Relaxed structures: Sr2ZrSnO6

In Sr2ZrSnO6, every Sn atom was replaced by Ge, Hf or Pb. Each began in the structure of Sr2ZrSnO6, and the atoms and the lattice relaxed within its symmetry.

Sr2ZrGeO6 (Fm-3m), held on the lattice of Sr2ZrSnO6, relaxed in r2SCAN (VASP):
{"group": "Fm-3m", "cell": {"a": 8.214}, "sites": [["Ge", "4a", 0, 0, 0], ["O", "24e", 0, 0, 0.2396], ["Sr", "8c", 0.25, 0.25, 0.25], ["Zr", "4b", 0, 0, 0.5]]}
